V4CrCo3 (P4/mmm)

V4CrCo3 was modelled from V4CrFe3 (P4/mmm) by replacing Fe by Co.

Method
The geometry is from PBEsol (VASP, 500 eV cutoff) under symmetry constraints. Single-point runs followed with r2SCAN (GPAW) and rMS-RPBEl (VASP). Values from the machine-learned potential PET-OMat-S follow a separate relaxation.

Computing times, on virtual CPUs of a shared AMD EPYC server
Method | k-points | One run
PBEsol (VASP) | 13×13×3 | not given
r2SCAN (GPAW) | 13×13×3 | 13 min on 8 CPUs
rMS-RPBEl (VASP) | 13×13×3 | not given
PET-OMat-S | n/a | under 1 s on 1 CPU
One run is the wall time to compute the 8-atom cell from scratch, at fixed geometry with those k-points, plus any analysis of its bands, orbitals and charges, which differs between methods.

rMS-RPBEl is a regularised meta-GGA “made simple”, meant for molecules on metals. The density of states is a broadened average over interpolated bands, and can be 20% or more from the value at the Fermi level itself. The spins were started parallel, and another order may lie lower.

Properties
Property | Method and value
Formation energy (eV/atom) | PBEsol gives −0.104, PET-OMat-S gives −0.101
Spin moment per atom (μB) | PBEsol gives 0.57, r2SCAN gives 0.63, rMS-RPBEl gives 0.63
Volume per atom (Å³) | PBEsol gives 11.68, PET-OMat-S gives 12.18
Bulk modulus (GPa) | PET-OMat-S gives 198
Density of states at E_F (states/eV per atom) | PBEsol gives 0.99, r2SCAN gives 0.63, rMS-RPBEl gives 0.69

It has no band gap in PBEsol, and the states at the Fermi level are mainly V d and Co d.

Stability
At 0 K, PET-OMat-S finds no imaginary vibration in a supercell of 32 atoms.

Structure
Tetragonal, P4/mmm (No. 123), with a = 2.866 Å, c = 11.370 Å
V 2g (0, 0, 0.1220), 2g (0, 0, 0.3751)
Cr 1c (1/2, 1/2, 0)
Co 1d (1/2, 1/2, 1/2), 2h (1/2, 1/2, 0.2500)